Tetragonal CaFeF4 from first principles

The starting structure is Materials Project mp-1400147.

Method
VASP relaxed the atoms and the lattice in PBE+U, with PBE PAW potentials (F, Ca_pv, Fe_pv), a 520 eV cutoff, Gaussian smearing of 0.05 eV, U = 5.3 eV on Fe d and 6×6×6 k-points along the computed cell's own vectors. r2SCAN was run once at that geometry, with no U, from the same starting spins. The spins are collinear and spin–orbit coupling is left out, so no moment has an orbital part. An atom's moment is the part within a sphere round it, so the atoms' moments needn't add up to the cell's. In a test, such moments on V to Ni lay typically 0.2 to 0.4 μB from measured ordered moments. In a test, a search of spin orders like the one below ended with antiparallel spins for three in four known antiferromagnets, and with parallel ones for seven in eight ferromagnets.

Computing times, on virtual CPUs of a shared Intel Xeon server
Method | k-points | Work | Runs | Total CPU time
PBE+U (VASP) | 6×6×6 | 1 cell of 12 atoms, relaxed | 6 | 2.7 h
r2SCAN (VASP) | 6×6×6 | 1 cell of 12 atoms, fixed geometry | 1 | 55 min
A total includes any relaxation, mostly from another method's geometry, and further runs for band edges, spin states, other properties or references, whose cells and meshes can differ.

A machine-learned potential finds that the relaxed structure, once disturbed, distorts and gains about 5 meV per atom or more. The PBE+U formation energy is against the pure elements, each relaxed by the same method but with no U on Fe. It includes the fitted corrections of Wang et al. (2021) that the Materials Project uses: −0.462 eV for each F and −2.256 eV for each Fe. In a test on known compounds, such values lay typically 0.05 eV per atom from measured enthalpies, and over 0.18 in one case of ten. It doesn't show whether the crystal is stable against other compounds.

Structure
The crystal is tetragonal (I4/mcm). Its 12-atom cell in fractional coordinates:
a, b, c = 6.622, 6.622, 6.622 Å; α, β, γ = 131.06°, 131.06°, 71.71°
F 0.9371 0.4371 0.1175
F 0.6804 0.1804 0.1175
F 0.0629 0.5629 0.8825
F 0.5629 0.6804 0.5
F 0.3196 0.8196 0.8825
F 0.8196 0.9371 0.5
F 0.4371 0.3196 0.5
F 0.1804 0.0629 0.5
Ca 0.75 0.75 0
Ca 0.25 0.25 0
Fe 0 0.5 0.5
Fe 0.5 0 0.5

Spin moments in μB, in the same order of atoms:
PBE+U: 0.03 0.03 0.03 0.03 0.03 0.03 0.03 0.03 0.01 0.01 3.79 3.79
r2SCAN: 0.04 0.04 0.04 0.04 0.04 0.04 0.04 0.04 0.01 0.01 3.70 3.70

Results
Net spin moment of the 12-atom cell: PBE+U gives 8.00 μB, r2SCAN gives 8.00 μB
Formation energy: PBE+U gives −3.376 eV/atom
Volume: PBE+U gives 13.45 Å³ per atom

In PBE+U the state given has parallel spins, and a gap at the computed k-points. Its spins started with sizes of 5 μB on Fe. The crystal was first relaxed from a start with parallel spins, and two other patterns of signs were then tried at that geometry. The first state is the one given. The nearest other had antiparallel spins that cancel, and lay within 1 meV per atom of Fe of it, above or below. So small a difference leaves the true order open. The relaxation kept the symmetry of the atoms and their starting spins. Any distortions of under 0.02 Å were then averaged out.